Relaxed structures: Fe2Pt2PdNi2

Films of Fe2Pt2PdNi2 were cut with (001) or (100) faces. Each has the bulk's composition, and bare surfaces. Indices refer to the conventional cell of the ordered crystal (C2/m). The in-plane lattice was held at the bulk's, and all atoms relaxed.

The (001) surface of Fe2Pt2PdNi2 (C2/m), 11.7 Å film, spin-polarized, relaxed in r2SCAN (VASP):
14
Lattice="3.7795 0 0 -1.8898 4.143 0 0 0 23.8244" pbc="T T F"
Fe 0 1.717 6.624
Pt 1.89 0.06 7.228
Ni 1.89 2.578 8.038
Pd 0 0.891 8.975
Ni 0 3.462 9.87
Pt 1.89 1.859 10.644
Fe 0 0.133 11.492
Fe 0 2.65 12.332
Pt 1.89 0.924 13.18
Ni 1.89 3.464 13.954
Pd 0 1.891 14.85
Ni 1.89 0.205 15.787
Pt 1.89 2.723 16.597
Fe 0 1.065 17.2

The (001) surface of Fe2Pt2PdNi2 (C2/m), 11.7 Å film, spin-polarized, relaxed in PBEsol (VASP):
14
Lattice="3.736 0 0 -1.868 4.0933 0 0 0 23.8244" pbc="T T F"
Fe 0 1.706 6.662
Pt 1.868 0.042 7.266
Ni 1.868 2.526 8.073
Pd 0 0.877 9
Ni 0 3.41 9.891
Pt 1.868 1.83 10.658
Fe 0 0.126 11.512
Fe 0 2.623 12.312
Pt 1.868 0.919 13.166
Ni 1.868 3.433 13.934
Pd 0 1.873 14.824
Ni 1.868 0.223 15.751
Pt 1.868 2.707 16.558
Fe 0 1.043 17.162

The (100) surface of Fe2Pt2PdNi2 (C2/m), 8.1 Å film, spin-polarized, relaxed in r2SCAN (VASP):
14
Lattice="3.7795 0 0 0 5.9478 0 0 0 20.4496" pbc="T T F"
Ni 0 4.636 6.628
Fe 1.89 2.874 7.073
Pt 0 1.173 7.446
Pd 1.89 5.269 8.174
Pt 0 3.464 8.914
Fe 1.89 1.688 9.253
Ni 0 5.935 9.855
Ni 1.89 4.045 10.595
Fe 0 2.343 11.196
Pt 1.89 0.568 11.535
Pd 0 4.711 12.276
Pt 1.89 2.859 13.003
Fe 0 1.158 13.376
Ni 1.89 5.344 13.821

The (100) surface of Fe2Pt2PdNi2 (C2/m), 8.1 Å film, spin-polarized, relaxed in PBEsol (VASP):
14
Lattice="3.736 0 0 0 5.9103 0 0 0 20.4496" pbc="T T F"
Ni 0 4.558 6.653
Fe 1.868 2.934 7.13
Pt 0 1.175 7.512
Pd 1.868 5.271 8.188
Pt 0 3.457 8.904
Fe 1.868 1.688 9.291
Ni 0 5.908 9.865
Ni 1.868 4.008 10.584
Fe 0 2.318 11.158
Pt 1.868 0.549 11.546
Pd 0 4.646 12.262
Pt 1.868 2.831 12.938
Fe 0 1.072 13.32
Ni 1.868 5.359 13.797
